Relaxed structures: Co4Ni3Ag

In Co4Ni3Ag, one Co atom in 16 (site 3 of 3) was replaced by Al, Pd or Au. All runs used one cell of 32 atoms, in which the atoms and the lattice relaxed.

Al substituting for Co (site 3 of 3) in Co4Ni3Ag (P-4m2), 1 in 16, spin-polarized, relaxed in r2SCAN:
32
Lattice="0 7.2443 0 -7.2263 0 0 3.6132 3.6221 7.0543" pbc="T T T"
Ag -3.613 0.016 0.017
Ag 0 0.008 -0.001
Ni -5.424 1.811 0.009
Ni -1.802 1.811 0.009
Ag -3.613 3.606 0.017
Ag 0 3.614 -0.001
Ni -5.434 5.433 0.021
Ni -1.793 5.433 0.021
Ni 0 5.433 1.837
Ni -3.613 1.811 1.859
Ni 0 1.811 1.885
Co -5.422 3.624 1.93
Co -1.805 3.624 1.93
Ni -3.613 5.433 1.858
Co -5.422 7.243 1.93
Co -1.805 7.243 1.93
Co -5.377 1.811 3.488
Co -1.85 1.811 3.488
Co -3.613 3.625 3.522
Co 0 3.669 3.483
Co -1.803 5.433 3.52
Co 1.803 5.433 3.52
Co -3.613 7.241 3.522
Co 0 7.197 3.483
Co -3.613 5.433 5.125
Co 0 5.433 5.124
Co -3.613 9.055 5.128
Ni -1.804 3.621 5.196
Ni 1.804 3.621 5.196
Ni -1.804 7.245 5.196
Ni 1.804 7.245 5.196
Al 0 9.055 5.212

Al substituting for Co (site 3 of 3) in Co4Ni3Ag (P-4m2), 1 in 16, spin-polarized, relaxed in PBEsol:
32
Lattice="0 7.1402 0 -7.128 0 0 3.564 3.5701 7.0728" pbc="T T T"
Ag -3.564 0.02 0.015
Ag 0 0.003 0.002
Ni -5.355 1.785 0.001
Ni -1.773 1.785 0.001
Ag -3.564 3.55 0.015
Ag 0 3.567 0.002
Ni -5.359 5.355 0.02
Ni -1.769 5.355 0.02
Ni -3.564 1.785 1.89
Ni 0 1.785 1.893
Co -5.349 3.567 1.917
Co -1.779 3.567 1.917
Ni -3.564 5.355 1.874
Ni 0 5.355 1.876
Co -5.349 7.143 1.917
Co -1.779 7.143 1.917
Co -5.316 1.785 3.506
Co -1.812 1.785 3.506
Co -3.564 3.573 3.53
Co 0 3.604 3.501
Co -5.348 5.355 3.525
Co -1.78 5.355 3.525
Co -3.564 7.137 3.53
Co 0 7.106 3.501
Ni -1.793 3.585 5.195
Ni 1.793 3.585 5.195
Co -3.564 5.355 5.152
Co 0 5.355 5.15
Ni -1.793 7.125 5.195
Ni 1.793 7.125 5.195
Co -3.564 8.925 5.157
Al 0 8.925 5.233

Pd substituting for Co (site 3 of 3) in Co4Ni3Ag (P-4m2), 1 in 16, spin-polarized, relaxed in r2SCAN:
32
Lattice="0 7.2611 0 -7.2452 0 0 3.6226 3.6306 7.0654" pbc="T T T"
Ag -3.623 0.028 0.031
Ni -5.445 1.815 0.002
Ni -1.801 1.815 0.002
Ag -3.623 3.603 0.031
Ni -5.447 5.446 0.067
Ni -1.798 5.446 0.067
Ni 0 5.446 1.825
Ni -3.623 1.815 1.85
Ni 0 1.815 1.889
Co -5.439 3.631 1.934
Co -1.806 3.631 1.934
Ni -3.623 5.446 1.865
Co -5.439 7.26 1.934
Co -1.806 7.26 1.934
Co -5.369 1.815 3.499
Co -1.876 1.815 3.499
Co -3.623 3.618 3.519
Co 0 3.695 3.499
Co -1.796 5.446 3.516
Co 1.796 5.446 3.516
Co 0 7.197 3.499
Co -3.623 7.274 3.519
Co -3.623 5.446 5.104
Co 0 5.446 5.145
Ni -1.836 3.668 5.191
Ni 1.836 3.668 5.191
Ni -1.836 7.223 5.191
Ni 1.836 7.223 5.191
Co -3.623 9.076 5.152
Pd 0 9.076 5.193
Ag -3.623 3.644 7.062
Ag -3.623 7.247 7.062

Pd substituting for Co (site 3 of 3) in Co4Ni3Ag (P-4m2), 1 in 16, spin-polarized, relaxed in PBEsol:
32
Lattice="0 7.1594 0 -7.141 0 0 3.5705 3.5797 7.0905" pbc="T T T"
Ag -3.571 0.029 0.031
Ag 0 0.008 0
Ag -3.571 3.55 0.031
Ag 0 3.571 0
Ni -5.372 5.37 0.054
Ni -1.769 5.37 0.054
Ni -3.571 1.79 1.879
Ni 0 1.79 1.905
Co -5.361 3.578 1.921
Co -1.78 3.578 1.921
Ni -3.571 5.37 1.886
Ni 0 5.37 1.86
Co -5.361 7.161 1.921
Co -1.78 7.161 1.921
Co -5.302 1.79 3.511
Co -1.839 1.79 3.511
Co -3.571 3.575 3.533
Co 0 3.633 3.509
Co -5.363 5.37 3.529
Co -1.778 5.37 3.529
Co 0 7.106 3.509
Co -3.571 7.164 3.533
Ni -1.812 3.617 5.201
Ni 1.812 3.617 5.201
Co -3.571 5.37 5.154
Co 0 5.37 5.18
Ni -1.812 7.122 5.201
Ni 1.812 7.122 5.201
Co -3.571 8.949 5.183
Pd 0 8.949 5.223
Ni -1.797 5.37 7.086
Ni 1.797 5.37 7.086

Au substituting for Co (site 3 of 3) in Co4Ni3Ag (P-4m2), 1 in 16, spin-polarized, relaxed in r2SCAN:
32
Lattice="0 7.2816 0 -7.2548 0 0 3.6274 3.6408 7.087" pbc="T T T"
Ag -3.627 0.047 0.048
Ni -5.462 1.82 0.003
Ni -1.793 1.82 0.003
Ag -3.627 3.594 0.048
Ni -5.459 5.461 0.091
Ni -1.795 5.461 0.091
Ni 0 5.461 1.821
Ni -3.627 1.82 1.857
Ni 0 1.82 1.891
Co -5.449 3.642 1.942
Co -1.806 3.642 1.942
Ni -3.627 5.461 1.876
Co -5.449 7.281 1.942
Co -1.806 7.281 1.942
Co -5.356 1.82 3.497
Co -1.899 1.82 3.497
Co -3.627 3.626 3.525
Co 0 3.727 3.494
Co -1.794 5.461 3.519
Co 1.794 5.461 3.519
Co 0 7.195 3.494
Co -3.627 7.297 3.525
Co -3.627 5.461 5.108
Ni -1.848 3.697 5.208
Ni 1.848 3.697 5.208
Co 0 5.461 5.157
Ni -1.848 7.225 5.208
Ni 1.848 7.225 5.208
Co -3.627 9.102 5.165
Au 0 9.102 5.227
Ag -3.627 3.654 7.082
Ag -3.627 7.269 7.082

Au substituting for Co (site 3 of 3) in Co4Ni3Ag (P-4m2), 1 in 16, spin-polarized, relaxed in PBEsol:
32
Lattice="0 7.1758 0 -7.1485 0 0 3.5743 3.5879 7.114" pbc="T T T"
Ag -3.574 0.049 0.046
Ag 0 0.006 0.002
Ag -3.574 3.539 0.046
Ag 0 3.582 0.002
Ni -5.381 5.382 0.075
Ni -1.767 5.382 0.075
Ni -3.574 1.794 1.89
Ni 0 1.794 1.912
Co -5.368 3.586 1.93
Co -1.781 3.586 1.93
Ni -3.574 5.382 1.893
Ni 0 5.382 1.863
Co -5.368 7.178 1.93
Co -1.781 7.178 1.93
Co -5.291 1.794 3.509
Co -1.857 1.794 3.509
Co -3.574 3.585 3.54
Co 0 3.66 3.504
Co -5.368 5.382 3.533
Co -1.78 5.382 3.533
Co 0 7.104 3.504
Co -3.574 7.179 3.54
Ni -1.826 3.643 5.219
Ni 1.826 3.643 5.219
Co -3.574 5.382 5.168
Co 0 5.382 5.19
Ni -1.826 7.121 5.219
Ni 1.826 7.121 5.219
Co -3.574 8.97 5.196
Au 0 8.97 5.255
Ni -1.81 5.382 7.11
Ni 1.81 5.382 7.11
